Relaxed structures: Ga5P2As2Sb

One point defect at a time was put into Ga5P2As2Sb: Ga vacancy (next to 4 P); As-on-Ga antisite (next to 4 P); Sb-on-As antisite (site 1 of 2). The perfect cell has 30 atoms. Its lattice was held, and the atoms relaxed.

Ga5P2As2Sb (Cm), relaxed in PBEsol (VASP):
{"group": "Cm", "cell": {"a": 6.934, "b": 4.003, "c": 16.537, "beta": 98.03}, "sites": [["As", "2a", 0.0529, 0, 0.1577], ["As", "2a", 0.4523, 0, 0.3571], ["Ga", "2a", 0.0031, 0, 0.0093], ["Ga", "2a", 0.0939, 0.5, 0.7823], ["Ga", "2a", 0.1981, 0, 0.5947], ["Ga", "2a", 0.3023, 0.5, 0.4072], ["Ga", "2a", 0.4029, 0, 0.2076], ["P", "2a", 0.2462, 0, 0.7392], ["P", "2a", 0.3503, 0.5, 0.5511], ["Sb", "2a", 0.1479, 0.5, 0.9438]]}

A neutral Ga vacancy (next to 4 P) in Ga5P2As2Sb (Cm), 30-atom cell, spin-polarized, relaxed in PBEsol (VASP):
29
Lattice="6.005 -3.467 0 0 6.934 0 -2.0017 1.1557 16.3746" pbc="T T T"
Sb 0 2.324 1.006
Sb 4.013 2.306 1.006
Sb 1.991 5.772 1.006
Ga 4.063 2.277 3.728
Ga 0 2.381 3.728
Ga 1.941 5.744 3.728
P 4.003 -2.311 4.304
P 2.001 1.156 4.304
P 0 4.623 4.588
Ga 2.003 1.156 6.701
Ga 4.004 4.621 6.701
P 4.03 0.015 7.253
P 1.974 3.483 7.253
P 0 6.904 7.253
Ga 4.014 0.006 9.576
Ga 1.993 3.472 9.576
Ga 0 6.921 9.576
As 0.001 2.313 10.461
As 4.006 2.31 10.466
As 2.001 5.776 10.461
Ga 2.002 -1.155 12.903
Ga -0.001 2.31 12.903
Ga 4.002 2.312 12.912
As 4.003 -2.308 13.763
As 1.998 1.154 13.763
As 0.003 4.621 13.762
Ga 4.003 -2.308 16.194
Ga 1.998 1.154 16.194
Ga 0.003 4.621 16.194

A neutral As-on-Ga antisite (next to 4 P) in Ga5P2As2Sb (Cm), 30-atom cell, relaxed in PBEsol (VASP):
30
Lattice="6.005 -3.467 0 0 6.934 0 -2.0017 1.1557 16.3746" pbc="T T T"
Sb -0.002 2.319 0.923
Sb 4.019 2.302 0.924
Sb 1.994 5.776 0.923
Ga 2.006 -1.149 3.569
Ga -0.003 2.304 3.569
Ga 3.996 2.315 3.57
P 2 1.157 4.26
P -0.001 4.623 4.314
P 4.001 4.623 4.26
Ga 4.003 -2.311 6.611
Ga 2.002 1.156 6.611
As 0.001 4.622 6.748
P 3.854 -0.086 7.34
P -0.001 0.173 7.34
P 2.153 3.379 7.342
Ga -0.002 0.021 9.688
Ga 3.984 -0.009 9.688
Ga 2.02 3.456 9.69
As -0.001 2.327 10.513
As 4.016 2.304 10.52
As 1.987 5.771 10.513
Ga 0 2.319 12.967
Ga 4.01 2.307 12.976
Ga 1.995 5.775 12.967
As 4.003 -2.308 13.787
As 1.999 1.154 13.787
As 0.003 4.621 13.809
Ga 4.006 -2.306 16.223
Ga 1.998 1.151 16.223
Ga 0.009 4.617 16.243

A neutral Sb-on-As antisite (site 1 of 2) in Ga5P2As2Sb (Cm), 30-atom cell, relaxed in PBEsol (VASP):
30
Lattice="6.005 -3.467 0 0 6.934 0 -2.0017 1.1557 16.3746" pbc="T T T"
Ga 2.003 3.466 0.03
Sb 2.005 -1.115 0.956
Sb -0.034 2.288 0.956
Sb 4.041 2.29 0.956
Ga 2.001 -1.138 3.587
Ga -0.016 2.303 3.587
Ga 4.016 2.304 3.587
P 2.001 1.167 4.281
P 0.008 4.618 4.273
P 3.993 4.618 4.281
Ga 2.002 1.16 6.637
Ga 0.004 4.62 6.626
Ga 3.999 4.62 6.637
P 4.008 0.003 7.333
P 1.997 3.47 7.345
P 0 6.929 7.333
Ga 4.005 0.002 9.681
Ga 1.998 3.469 9.69
Ga -0.001 6.931 9.681
As 2.011 -1.148 10.492
As -0.002 2.299 10.492
As 3.993 2.317 10.492
Ga 2.092 -1.103 12.924
Ga -0.001 2.207 12.924
Ga 3.914 2.363 12.924
As 2.002 1.156 13.783
Sb 0.001 4.622 13.832
As 4.003 4.622 13.783
Ga 2.005 1.155 16.214
Ga 4.006 4.62 16.214

A neutral Sb-on-As antisite (site 1 of 2) in Ga5P2As2Sb (Cm), 30-atom cell, relaxed in r2SCAN (VASP):
30
Lattice="6.0179 -3.4744 0 0 6.9488 0 -2.006 1.1581 16.4096" pbc="T T T"
Ga 2.007 3.474 0.024
Sb 2.015 -1.123 0.938
Sb -0.026 2.29 0.938
Sb 4.046 2.296 0.934
Ga 1.994 -1.139 3.568
Ga -0.022 2.318 3.568
Ga 4.008 2.318 3.564
P 1.995 1.172 4.29
P -0.005 4.635 4.284
P 3.995 4.635 4.29
Ga 2.016 1.156 6.649
Ga 0.012 4.625 6.643
Ga 4.018 4.625 6.649
P 4.023 -0.002 7.361
P 2.009 3.473 7.373
P 0.008 6.94 7.361
Ga 4.006 0.006 9.715
Ga 1.994 3.481 9.725
Ga -0.008 6.951 9.715
As 2.009 -1.146 10.526
As -0.009 2.307 10.526
As 3.994 2.326 10.523
Ga 2.102 -1.107 12.961
Ga 0.004 2.208 12.961
Ga 3.927 2.366 12.959
As 2.011 1.156 13.815
As 4.016 4.629 13.815
Sb 0.004 4.63 13.858
Ga 2.018 1.154 16.253
Ga 4.022 4.624 16.253
